Relaxed structures: Cd4S3Te

In Cd4S3Te, every Cd atom was replaced by Zn or Hg. Each began in the structure of Cd4S3Te, and the atoms and the lattice relaxed within its symmetry.

Cd4S3Te (P-4m2), relaxed in r2SCAN (our DFT code):
{"group": "P-4m2", "cell": {"a": 4.299, "c": 11.956}, "sites": [["Cd", "2g", 0, 0.5, 0.3838], ["Cd", "2g", 0, 0.5, 0.8509], ["S", "1c", 0.5, 0.5, 0.5], ["S", "2e", 0, 0, 0.267], ["Te", "1b", 0.5, 0.5, 0]]}

Cd4S3Te (P-4m2), relaxed in PBEsol (our DFT code):
{"group": "P-4m2", "cell": {"a": 4.253, "c": 11.875}, "sites": [["Cd", "2g", 0, 0.5, 0.3836], ["Cd", "2g", 0, 0.5, 0.8511], ["S", "1c", 0.5, 0.5, 0.5], ["S", "2e", 0, 0, 0.2667], ["Te", "1b", 0.5, 0.5, 0]]}

Cd4S3Te (P-4m2), relaxed in vdW-DF2 (VASP):
{"group": "P-4m2", "cell": {"a": 4.44, "c": 12.413}, "sites": [["Cd", "2g", 0, 0.5, 0.3839], ["Cd", "2g", 0, 0.5, 0.8514], ["S", "1c", 0.5, 0.5, 0.5], ["S", "2e", 0, 0, 0.267], ["Te", "1b", 0.5, 0.5, 0]]}

Cd4S3Te (P-4m2), relaxed in PBEsol+D3 (SIESTA):
{"group": "P-4m2", "cell": {"a": 4.233, "c": 11.752}, "sites": [["Cd", "2g", 0, 0.5, 0.3838], ["Cd", "2g", 0, 0.5, 0.8503], ["S", "1c", 0.5, 0.5, 0.5], ["S", "2e", 0, 0, 0.2671], ["Te", "1b", 0.5, 0.5, 0]]}

Zn4S3Te (P-4m2), relaxed in r2SCAN (our DFT code):
{"group": "P-4m2", "cell": {"a": 3.957, "c": 11.05}, "sites": [["S", "1c", 0.5, 0.5, 0.5], ["S", "2e", 0, 0, 0.2674], ["Te", "1b", 0.5, 0.5, 0], ["Zn", "2g", 0, 0.5, 0.384], ["Zn", "2g", 0, 0.5, 0.8496]]}

Zn4S3Te (P-4m2), relaxed in vdW-DF2 (VASP):
{"group": "P-4m2", "cell": {"a": 4.095, "c": 11.473}, "sites": [["S", "1c", 0.5, 0.5, 0.5], ["S", "2e", 0, 0, 0.2677], ["Te", "1b", 0.5, 0.5, 0], ["Zn", "2g", 0, 0.5, 0.3842], ["Zn", "2g", 0, 0.5, 0.8503]]}

Zn4S3Te (P-4m2), relaxed in PBEsol+D3 (SIESTA):
{"group": "P-4m2", "cell": {"a": 3.92, "c": 10.986}, "sites": [["S", "1c", 0.5, 0.5, 0.5], ["S", "2e", 0, 0, 0.2686], ["Te", "1b", 0.5, 0.5, 0], ["Zn", "2g", 0, 0.5, 0.3844], ["Zn", "2g", 0, 0.5, 0.8475]]}

Hg4S3Te (P-4m2), relaxed in r2SCAN (our DFT code):
{"group": "P-4m2", "cell": {"a": 4.328, "c": 12.062}, "sites": [["Hg", "2g", 0, 0.5, 0.3836], ["Hg", "2g", 0, 0.5, 0.8521], ["S", "1c", 0.5, 0.5, 0.5], ["S", "2e", 0, 0, 0.2663], ["Te", "1b", 0.5, 0.5, 0]]}

Hg4S3Te (P-4m2), relaxed in vdW-DF2 (VASP):
{"group": "P-4m2", "cell": {"a": 4.523, "c": 12.653}, "sites": [["Hg", "2g", 0, 0.5, 0.3838], ["Hg", "2g", 0, 0.5, 0.8523], ["S", "1c", 0.5, 0.5, 0.5], ["S", "2e", 0, 0, 0.2665], ["Te", "1b", 0.5, 0.5, 0]]}

Hg4S3Te (P-4m2), relaxed in PBEsol+D3 (SIESTA):
{"group": "P-4m2", "cell": {"a": 4.296, "c": 11.635}, "sites": [["Hg", "2g", 0, 0.5, 0.3843], ["Hg", "2g", 0, 0.5, 0.849], ["S", "1c", 0.5, 0.5, 0.5], ["S", "2e", 0, 0, 0.2677], ["Te", "1b", 0.5, 0.5, 0]]}

Hg4S3Te (P-4m2), held on the lattice of Cd4S3Te, relaxed in r2SCAN (our DFT code):
{"group": "P-4m2", "cell": {"a": 4.299, "c": 11.958}, "sites": [["Hg", "2g", 0, 0.5, 0.3836], ["Hg", "2g", 0, 0.5, 0.8518], ["S", "1c", 0.5, 0.5, 0.5], ["S", "2e", 0, 0, 0.2664], ["Te", "1b", 0.5, 0.5, 0]]}

Hg4S3Te (P-4m2), held on the lattice of Cd4S3Te, relaxed in PBEsol (our DFT code):
{"group": "P-4m2", "cell": {"a": 4.253, "c": 11.875}, "sites": [["Hg", "2g", 0, 0.5, 0.3834], ["Hg", "2g", 0, 0.5, 0.8517], ["S", "1c", 0.5, 0.5, 0.5], ["S", "2e", 0, 0, 0.2661], ["Te", "1b", 0.5, 0.5, 0]]}

Hg4S3Te (P-4m2), held on the lattice of Cd4S3Te, relaxed in vdW-DF2 (VASP):
{"group": "P-4m2", "cell": {"a": 4.442, "c": 12.408}, "sites": [["Hg", "2g", 0, 0.5, 0.3838], ["Hg", "2g", 0, 0.5, 0.8519], ["S", "1c", 0.5, 0.5, 0.5], ["S", "2e", 0, 0, 0.2665], ["Te", "1b", 0.5, 0.5, 0]]}

Hg4S3Te (P-4m2), held on the lattice of Cd4S3Te, relaxed in PBEsol+D3 (SIESTA):
{"group": "P-4m2", "cell": {"a": 4.232, "c": 11.755}, "sites": [["Hg", "2g", 0, 0.5, 0.384], ["Hg", "2g", 0, 0.5, 0.8495], ["S", "1c", 0.5, 0.5, 0.5], ["S", "2e", 0, 0, 0.2671], ["Te", "1b", 0.5, 0.5, 0]]}
